Relaxed structures: Mg2CdZn3S6

One point defect at a time was put into Mg2CdZn3S6: Mg vacancy (site 2 of 2); S vacancy (site 2 of 6); S vacancy (site 6 of 6). The perfect cell has 36 atoms. Its lattice was held, and the atoms relaxed.

A neutral Mg vacancy (site 2 of 2) in Mg2CdZn3S6 (P3m1), 36-atom cell, spin-polarized, relaxed in PBE (VASP):
{"group": "P31m", "cell": {"a": 6.86, "c": 19.513}, "sites": [["Cd", "3c", 0, 0.3306, 0.5064], ["Mg", "1a", 0, 0, 0.3214], ["Mg", "2b", "1/3", "2/3", 0.3233], ["Mg", "2b", "1/3", "2/3", 0.6753], ["S", "1a", 0, 0, 0.121], ["S", "1a", 0, 0, 0.4476], ["S", "1a", 0, 0, 0.8059], ["S", "2b", "1/3", "2/3", 0.1205], ["S", "2b", "1/3", "2/3", 0.4498], ["S", "2b", "1/3", "2/3", 0.8028], ["S", "3c", 0, 0.3237, 0.6338], ["S", "3c", 0, 0.3331, 0.9618], ["S", "3c", 0, 0.3344, 0.2797], ["Zn", "1a", 0, 0, 0.9993], ["Zn", "2b", "1/3", "2/3", 0.9986], ["Zn", "3c", 0, 0.3313, 0.8388], ["Zn", "3c", 0, 0.3337, 0.1587]]}

A neutral S vacancy (site 2 of 6) in Mg2CdZn3S6 (P3m1), 36-atom cell, relaxed in PBE (VASP):
{"group": "P31m", "cell": {"a": 6.86, "c": 19.513}, "sites": [["Cd", "1a", 0, 0, 0.5038], ["Cd", "2b", "1/3", "2/3", 0.4936], ["Mg", "3c", 0, 0.6621, 0.6746], ["Mg", "3c", 0, 0.6929, 0.3136], ["S", "1a", 0, 0, 0.6337], ["S", "1a", 0, 0, 0.9635], ["S", "2b", "1/3", "2/3", 0.2812], ["S", "2b", "1/3", "2/3", 0.6271], ["S", "2b", "1/3", "2/3", 0.9665], ["S", "3c", 0, 0.6649, 0.8028], ["S", "3c", 0, 0.6748, 0.1276], ["S", "3c", 0, 0.6764, 0.4414], ["Zn", "1a", 0, 0, 0.1871], ["Zn", "1a", 0, 0, 0.8415], ["Zn", "2b", "1/3", "2/3", 0.1598], ["Zn", "2b", "1/3", "2/3", 0.8441], ["Zn", "3c", 0, 0.6711, 0.0052]]}

A neutral S vacancy (site 6 of 6) in Mg2CdZn3S6 (P3m1), 36-atom cell, relaxed in PBE (VASP):
35
Lattice="0 -6.8599 0 -5.9408 -3.4299 0 0 0 -19.5132" pbc="T T T"
Zn -2.426 -5.481 -19.414
Zn -0.022 -2.785 -19.414
S -4.103 -9.225 -17.362
S -2.088 -5.772 -17.155
S -0.104 -2.347 -17.155
Zn -4.071 -7 -16.451
Zn -2.16 -3.451 -16.451
Zn -0.037 -6.878 -16.446
S -4.034 -6.92 -14.095
S -0.067 -6.895 -14.09
S -2.072 -3.458 -14.095
Mg -4.033 -9.185 -13.189
Mg -2.056 -5.751 -13.245
Mg -0.071 -2.33 -13.245
S -5.915 -5.71 -10.782
S -1.964 -5.693 -10.782
S -3.923 -9.121 -10.733
Cd -5.925 -10.277 -9.72
Cd -3.933 -6.822 -9.669
Cd -1.937 -3.42 -9.669
S -5.842 -10.23 -7.173
S -3.857 -6.77 -7.116
S -1.853 -3.38 -7.116
Mg -3.858 -9.084 -6.324
Mg -1.844 -5.669 -6.227
Mg -5.835 -5.617 -6.227
S -3.777 -9.037 -3.873
S -1.748 -5.669 -3.742
S -5.786 -5.534 -3.742
Zn -3.816 -6.746 -3.175
Zn -1.812 -3.357 -3.175
Zn -5.646 -10.116 -2.627
S -3.971 -6.919 -0.792
S -2.04 -3.405 -0.792
Zn -4.501 -9.455 -0.43
